BiSbSi3S9 (P63)

BiSbSi3S9 was modelled from Bi2Si3O9 (P63/m) by replacing O by S, then replacing 50% of the Bi by Sb in an ordered pattern.

How was it computed?
Structure relaxed by HSE06 in the program VASP. Relaxed separately: r2SCAN (VASP) and the machine-learned potential PET-MAD-S 1.6.

Computing times, on virtual CPUs of a shared AMD EPYC server
Method | k-points | One run
HSE06 (VASP) | 2×2×2 | 8.5 min on 16 CPUs
r2SCAN (VASP) | 3×3×2 | 4.6 min on 4 CPUs
LAK (VASP) | 3×3×2 | 17 min on 2 CPUs
DSH (VASP) | 2×2×1 | 4.3 min on 8 CPUs
PET-MAD-S 1.6 | n/a | under 1 s on 1 CPU
One run is the wall time to compute the 28-atom cell from scratch, at fixed geometry with those k-points, plus any analysis of its bands, orbitals and charges, which differs between methods. One run of DSH (VASP) leaves out the run for its permittivity. Semilocal runs correct the energies, forces and stresses of HSE06 (VASP) for a coarse k-mesh, and a single run's time leaves them out.

Spin-orbit coupling is left out of the properties listed below, though the crystal holds Bi and Sb. The formation energy's elemental references include the S8 molecule. The HSE06 k-mesh is coarse, which can put its gap about 0.05 eV off.

Where are the atoms?
{"space_group": "P63 (No. 173)", "abc_angstrom": [8.473, 8.473, 12.252], "angles": [90, 90, 120], "sites": [["S", "6c", 0.2179, 0.2793, 0.2379], ["S", "6c", 0.4165, 0.058, 0.1088], ["S", "6c", 0.3897, 0.0539, 0.4001], ["Si", "6c", 0.2715, 0.0613, 0.2503], ["Bi", "2b", 0.6667, 0.3333, 0.4855], ["Sb", "2b", 0.6667, 0.3333, 0.023]]}

What does the calculation predict?
Property | HSE06 | r2SCAN | PET-MAD-S 1.6
Band gap (eV) | 2.91 | 2.31 | n/a
Formation energy (eV/atom) | −0.454 | −0.510 | −0.535
Volume per atom (Å³) | 27.21 | 26.74 | 26.87
Bulk modulus (GPa) | n/a | n/a | 20
Harmonic-mean electron mass (m_e) | n/a | 0.862 | n/a

In HSE06 the gap is nearly direct; the valence edge is mainly S p.

What is known of its stability?
At 0 K, PET-MAD-S 1.6 finds no imaginary vibration at the zone centre.